Relaxed structures: K3F2Br

Films of K3F2Br with (100) faces were cut to different thicknesses. Each has the bulk's composition, and bare surfaces. Indices refer to the conventional cell of the ordered crystal (Immm). The in-plane lattice was held at the bulk's, and all atoms relaxed.

K3F2Br (Immm), relaxed in WC (SIESTA):
{"group": "Immm", "cell": {"a": 4.272, "b": 5.241, "c": 13.42}, "sites": [["Br", "2c", 0, 0, 0.5], ["F", "4i", 0, 0, 0.1899], ["K", "2a", 0, 0, 0], ["K", "4j", 0, 0.5, 0.2029]]}

The (100) surface of K3F2Br (Immm), 4.3 Å film, relaxed in HSE06 (our DFT code):
12
Lattice="13.5572 0 0 0 5.2841 0 0 0 15.1325" pbc="T T F"
F 4.241 2.642 6.434
F 9.316 2.642 6.434
K 3.77 0 6.492
K 9.787 0 6.492
K 6.779 2.642 6.518
Br 0 2.642 7.052
Br 6.779 0 8.08
K 0 0 8.614
K 3.008 2.642 8.641
K 10.549 2.642 8.641
F 2.537 0 8.698
F 11.02 0 8.698

The (100) surface of K3F2Br (Immm), 4.3 Å film, relaxed in PBEsol (our DFT code):
12
Lattice="13.386 0 0 0 5.2229 0 0 0 15.1325" pbc="T T F"
F 4.177 2.611 6.436
F 9.209 2.611 6.436
K 3.714 0 6.502
K 9.672 0 6.502
K 6.693 2.611 6.476
Br 0 2.611 7.105
Br 6.693 0 8.028
K 2.979 2.611 8.631
K 10.407 2.611 8.631
K 0 0 8.656
F 2.516 0 8.696
F 10.87 0 8.696

The (100) surface of K3F2Br (Immm), 4.3 Å film, relaxed in r2SCAN (our DFT code):
12
Lattice="13.4111 0 0 0 5.2392 0 0 0 15.1325" pbc="T T F"
F 4.173 2.62 6.403
K 6.706 2.62 6.408
F 9.238 2.62 6.403
K 3.647 0 6.471
K 9.764 0 6.471
Br 0 2.62 7.111
Br 6.706 0 8.022
K 0 0 8.725
F 2.533 0 8.73
F 10.878 0 8.73
K 3.059 2.62 8.661
K 10.352 2.62 8.661

The (100) surface of K3F2Br (Immm), 4.3 Å film, relaxed in WC (SIESTA):
12
Lattice="13.4164 0 0 0 5.2394 0 0 0 15.1325" pbc="T T F"
K 3.735 0 6.498
K 9.682 0 6.498
F 4.198 2.62 6.466
K 6.708 2.62 6.538
F 9.219 2.62 6.466
Br 0 2.62 7.043
Br 6.708 0 8.089
K 0 0 8.595
K 2.973 2.62 8.634
K 10.443 2.62 8.634
F 2.511 0 8.666
F 10.906 0 8.666

The (100) surface of K3F2Br (Immm), 6.4 Å film, relaxed in HSE06 (our DFT code):
18
Lattice="13.5572 0 0 0 5.2841 0 0 0 17.2651" pbc="T T F"
K 3.459 0 6.295
K 10.098 0 6.295
F 4.283 2.642 6.426
F 9.274 2.642 6.426
Br 0 2.642 6.541
K 6.779 2.642 6.732
K 0 0 8.633
F 2.601 0 8.633
Br 6.779 0 8.633
F 10.956 0 8.633
K 2.756 2.642 8.633
K 10.801 2.642 8.633
K 6.779 2.642 10.533
Br 0 2.642 10.725
F 4.283 2.642 10.839
F 9.274 2.642 10.839
K 3.459 0 10.97
K 10.098 0 10.97

The (100) surface of K3F2Br (Immm), 6.4 Å film, relaxed in PBEsol (our DFT code):
18
Lattice="13.386 0 0 0 5.2229 0 0 0 17.2651" pbc="T T F"
K 3.415 0 6.32
K 9.971 0 6.32
F 4.222 2.611 6.451
F 9.164 2.611 6.451
Br 0 2.611 6.584
K 6.693 2.611 6.761
K 0 0 8.633
F 2.573 0 8.633
Br 6.693 0 8.633
F 10.813 0 8.633
K 2.715 2.611 8.633
K 10.671 2.611 8.633
K 6.693 2.611 10.504
Br 0 2.611 10.681
F 4.222 2.611 10.814
F 9.164 2.611 10.814
K 3.415 0 10.945
K 9.971 0 10.945

The (100) surface of K3F2Br (Immm), 6.4 Å film, relaxed in r2SCAN (our DFT code):
18
Lattice="13.4111 0 0 0 5.2392 0 0 0 17.2651" pbc="T T F"
K 3.375 0 6.285
K 10.036 0 6.285
F 4.214 2.62 6.428
F 9.197 2.62 6.428
Br 0 2.62 6.548
K 6.706 2.62 6.728
K 0 0 8.633
F 2.572 0 8.633
Br 6.706 0 8.633
F 10.839 0 8.633
K 2.753 2.62 8.633
K 10.658 2.62 8.633
K 6.706 2.62 10.537
Br 0 2.62 10.717
F 4.214 2.62 10.837
F 9.197 2.62 10.837
K 3.375 0 10.98
K 10.036 0 10.98

The (100) surface of K3F2Br (Immm), 6.4 Å film, relaxed in WC (SIESTA):
18
Lattice="13.4164 0 0 0 5.2394 0 0 0 17.2651" pbc="T T F"
K 3.436 0 6.331
K 9.981 0 6.331
F 4.234 2.62 6.465
F 9.182 2.62 6.465
Br 0 2.62 6.575
K 6.708 2.62 6.755
K 0 0 8.633
F 2.575 0 8.633
Br 6.708 0 8.633
F 10.841 0 8.633
K 2.713 2.62 8.633
K 10.704 2.62 8.633
K 6.708 2.62 10.51
Br 0 2.62 10.69
F 4.234 2.62 10.8
F 9.182 2.62 10.8
K 3.436 0 10.934
K 9.981 0 10.934

The (100) surface of K3F2Br (Immm), 8.5 Å film, relaxed in HSE06 (our DFT code):
24
Lattice="13.5572 0 0 0 5.2841 0 0 0 19.3976" pbc="T T F"
K 3.644 0 6.353
K 9.913 0 6.353
F 4.283 2.642 6.418
F 9.274 2.642 6.418
Br 0 2.642 6.644
K 6.779 2.642 6.717
Br 6.779 0 8.445
K 0 0 8.525
F 2.587 0 8.62
F 10.97 0 8.62
K 2.757 2.642 8.591
K 10.8 2.642 8.591
K 4.021 0 10.807
K 9.536 0 10.807
F 4.191 2.642 10.777
F 9.366 2.642 10.777
K 6.779 2.642 10.872
Br 0 2.642 10.953
K 0 0 12.68
Br 6.779 0 12.754
F 2.496 0 12.979
F 11.062 0 12.979
K 3.134 2.642 13.045
K 10.423 2.642 13.045

The (100) surface of K3F2Br (Immm), 8.5 Å film, relaxed in PBEsol (our DFT code):
24
Lattice="13.386 0 0 0 5.2229 0 0 0 19.3976" pbc="T T F"
K 3.606 0 6.4
K 9.78 0 6.4
F 4.226 2.611 6.467
F 9.16 2.611 6.467
Br 0 2.611 6.695
K 6.693 2.611 6.78
K 0 0 8.544
Br 6.693 0 8.485
F 2.557 0 8.637
F 10.829 0 8.637
K 2.711 2.611 8.608
K 10.675 2.611 8.608
K 3.982 0 10.79
K 9.404 0 10.79
F 4.136 2.611 10.761
F 9.25 2.611 10.761
Br 0 2.611 10.912
K 6.693 2.611 10.854
K 0 0 12.617
Br 6.693 0 12.703
F 2.467 0 12.93
F 10.919 0 12.93
K 3.087 2.611 12.998
K 10.299 2.611 12.998

The (100) surface of K3F2Br (Immm), 8.5 Å film, relaxed in r2SCAN (our DFT code):
24
Lattice="13.4111 0 0 0 5.2392 0 0 0 19.3976" pbc="T T F"
K 3.539 0 6.345
K 9.872 0 6.345
F 4.216 2.62 6.43
F 9.195 2.62 6.43
Br 0 2.62 6.645
K 6.706 2.62 6.723
Br 6.706 0 8.484
K 0 0 8.575
F 2.559 0 8.632
F 10.852 0 8.632
K 2.734 2.62 8.6
K 10.677 2.62 8.6
K 3.972 0 10.798
K 9.439 0 10.798
F 4.146 2.62 10.766
K 6.706 2.62 10.822
F 9.265 2.62 10.766
Br 0 2.62 10.913
K 0 0 12.675
Br 6.706 0 12.752
F 2.49 0 12.968
F 10.921 0 12.968
K 3.167 2.62 13.053
K 10.244 2.62 13.053

The (100) surface of K3F2Br (Immm), 8.5 Å film, relaxed in WC (SIESTA):
24
Lattice="13.4164 0 0 0 5.2394 0 0 0 19.3976" pbc="T T F"
K 3.625 0 6.411
K 9.792 0 6.411
F 4.235 2.62 6.479
F 9.181 2.62 6.479
Br 0 2.62 6.698
K 6.708 2.62 6.751
Br 6.708 0 8.461
K 0 0 8.552
F 2.561 0 8.637
F 10.855 0 8.637
K 2.718 2.62 8.611
K 10.699 2.62 8.611
K 3.991 0 10.786
K 9.426 0 10.786
F 4.147 2.62 10.761
K 6.708 2.62 10.845
F 9.27 2.62 10.761
Br 0 2.62 10.937
K 0 0 12.647
Br 6.708 0 12.699
F 2.473 0 12.918
F 10.943 0 12.918
K 3.084 2.62 12.986
K 10.333 2.62 12.986

The (100) surface of K3F2Br (Immm), 10.7 Å film, relaxed in HSE06 (our DFT code):
30
Lattice="13.5572 0 0 0 5.2841 0 0 0 21.5301" pbc="T T F"
K 3.536 0 6.263
K 10.021 0 6.263
F 4.29 2.642 6.386
F 9.267 2.642 6.386
Br 0 2.642 6.548
K 6.779 2.642 6.752
K 0 0 8.548
F 2.602 0 8.567
Br 6.779 0 8.568
F 10.956 0 8.567
K 2.746 2.642 8.567
K 10.811 2.642 8.567
K 3.982 0 10.765
K 9.576 0 10.765
Br 0 2.642 10.765
F 4.22 2.642 10.765
K 6.779 2.642 10.765
F 9.337 2.642 10.765
K 0 0 12.983
F 2.602 0 12.963
Br 6.779 0 12.963
F 10.956 0 12.963
K 2.746 2.642 12.964
K 10.811 2.642 12.964
K 6.779 2.642 14.778
Br 0 2.642 14.982
F 4.29 2.642 15.145
F 9.267 2.642 15.145
K 3.536 0 15.267
K 10.021 0 15.267

The (100) surface of K3F2Br (Immm), 10.7 Å film, relaxed in PBEsol (our DFT code):
30
Lattice="13.386 0 0 0 5.2229 0 0 0 21.5301" pbc="T T F"
K 3.49 0 6.325
K 9.896 0 6.325
F 4.23 2.611 6.448
F 9.156 2.611 6.448
Br 0 2.611 6.63
K 6.693 2.611 6.823
K 0 0 8.595
F 2.571 0 8.604
Br 6.693 0 8.614
F 10.815 0 8.604
K 2.702 2.611 8.602
K 10.684 2.611 8.602
K 3.949 0 10.765
K 9.437 0 10.765
Br 0 2.611 10.765
F 4.166 2.611 10.765
K 6.693 2.611 10.765
F 9.22 2.611 10.765
K 0 0 12.935
F 2.571 0 12.926
Br 6.693 0 12.916
F 10.815 0 12.926
K 2.702 2.611 12.928
K 10.684 2.611 12.928
K 6.693 2.611 14.707
Br 0 2.611 14.9
F 4.23 2.611 15.082
F 9.156 2.611 15.082
K 3.49 0 15.205
K 9.896 0 15.205

The (100) surface of K3F2Br (Immm), 10.7 Å film, relaxed in r2SCAN (our DFT code):
30
Lattice="13.4111 0 0 0 5.2392 0 0 0 21.5301" pbc="T T F"
K 3.44 0 6.269
K 9.972 0 6.269
F 4.219 2.62 6.404
F 9.192 2.62 6.404
Br 0 2.62 6.569
K 6.706 2.62 6.756
K 0 0 8.593
F 2.572 0 8.591
Br 6.706 0 8.589
F 10.839 0 8.591
K 2.729 2.62 8.584
K 10.682 2.62 8.584
K 3.952 0 10.765
K 9.459 0 10.765
Br 0 2.62 10.765
F 4.17 2.62 10.765
K 6.706 2.62 10.765
F 9.241 2.62 10.765
K 0 0 12.937
F 2.572 0 12.94
Br 6.706 0 12.941
F 10.839 0 12.94
K 2.729 2.62 12.947
K 10.682 2.62 12.947
K 6.706 2.62 14.774
Br 0 2.62 14.961
F 4.219 2.62 15.126
F 9.192 2.62 15.126
K 3.44 0 15.261
K 9.972 0 15.261

The (100) surface of K3F2Br (Immm), 10.7 Å film, relaxed in WC (SIESTA):
30
Lattice="13.4164 0 0 0 5.2394 0 0 0 21.5301" pbc="T T F"
K 3.518 0 6.341
K 9.898 0 6.341
F 4.243 2.62 6.463
F 9.173 2.62 6.463
Br 0 2.62 6.621
K 6.708 2.62 6.812
K 0 0 8.584
F 2.574 0 8.604
Br 6.708 0 8.605
F 10.842 0 8.604
K 2.703 2.62 8.605
K 10.713 2.62 8.605
K 3.955 0 10.765
K 9.462 0 10.765
Br 0 2.62 10.765
F 4.177 2.62 10.765
K 6.708 2.62 10.765
F 9.239 2.62 10.765
K 0 0 12.946
F 2.574 0 12.926
Br 6.708 0 12.925
F 10.842 0 12.926
K 2.703 2.62 12.925
K 10.713 2.62 12.925
K 6.708 2.62 14.719
Br 0 2.62 14.909
F 4.243 2.62 15.067
F 9.173 2.62 15.067
K 3.518 0 15.189
K 9.898 0 15.189
